Relaxed structures: Pt3SSe5

Sheets with different numbers of (0001) layers were taken from layered Pt3SSe5, stacked as in the bulk. Each sheet stands free in vacuum, and its atoms and in-plane lattice relaxed.

Pt3SSe5 (R3), relaxed in PBE+D3(BJ) (VASP):
{"group": "R3", "cell": {"a": 6.474, "c": 14.438}, "sites": [["Pt", "9b", 0.0008, 0.6721, 0.3323], ["S", "3a", 0, 0, 0.2518], ["Se", "3a", 0, 0, 0.5759], ["Se", "3a", 0, 0, 0.9102], ["Se", "9b", 0.005, 0.3343, 0.7551]]}

A sheet of Pt3SSe5 (R3), 1 layer, relaxed in PBE+D3(BJ) (VASP):
9
Lattice="6.3663 0 0 -3.1831 5.5133 0 0 0 15.587" pbc="T T F"
Se 4.257 0.022 6.457
Se 1.074 1.816 6.457
Se 4.219 3.676 6.457
Pt -1.047 1.862 7.792
Pt 2.094 3.676 7.792
Pt -1.047 5.489 7.792
S 0 3.676 8.98
Se 0 0 9.132
Se 3.183 1.838 9.133

A sheet of Pt3SSe5 (R3), 2 layers, relaxed in PBE+D3(BJ) (VASP):
18
Lattice="6.4113 0 0 -3.2056 5.5523 0 0 0 20.3997" pbc="T T F"
Se 4.291 0.026 6.392
Se 1.083 1.823 6.392
Se 4.243 3.703 6.392
Pt -1.054 1.878 7.725
Pt 2.106 3.701 7.725
Pt -1.053 5.526 7.725
S 0 3.702 8.889
Se 0 0 9.026
Se 3.206 1.851 9.029
Se 1.044 1.855 11.371
Se -2.121 3.721 11.371
Se 1.077 5.528 11.371
Pt 2.149 0.026 12.671
Pt 5.314 1.848 12.671
Pt 2.154 3.678 12.671
S 3.206 1.851 13.86
Se 0 0 14.012
Se 0 3.702 14.002
